Relaxed structures: MgCo3C

In MgCo3C, every Mg atom was replaced by Al, Sc or Zn. Each began in the structure of MgCo3C, and the atoms and the lattice relaxed within its symmetry.

ScCo3C (Pm-3m), relaxed in PBEsol (VASP):
{"group": "Pm-3m", "cell": {"a": 3.761}, "sites": [["C", "1b", 0.5, 0.5, 0.5], ["Co", "3c", 0, 0.5, 0.5], ["Sc", "1a", 0, 0, 0]]}

AlCo3C (Pm-3m), held on the lattice of MgCo3C, spin-polarized, relaxed in PBEsol (VASP):
{"group": "Pm-3m", "cell": {"a": 3.729}, "sites": [["Al", "1a", 0, 0, 0], ["C", "1b", 0.5, 0.5, 0.5], ["Co", "3c", 0, 0.5, 0.5]]}

AlCo3C (Pm-3m), held on the lattice of MgCo3C, spin-polarized, relaxed in PBE (Quantum ESPRESSO):
{"group": "Pm-3m", "cell": {"a": 3.766}, "sites": [["Al", "1a", 0, 0, 0], ["C", "1b", 0.5, 0.5, 0.5], ["Co", "3c", 0, 0.5, 0.5]]}
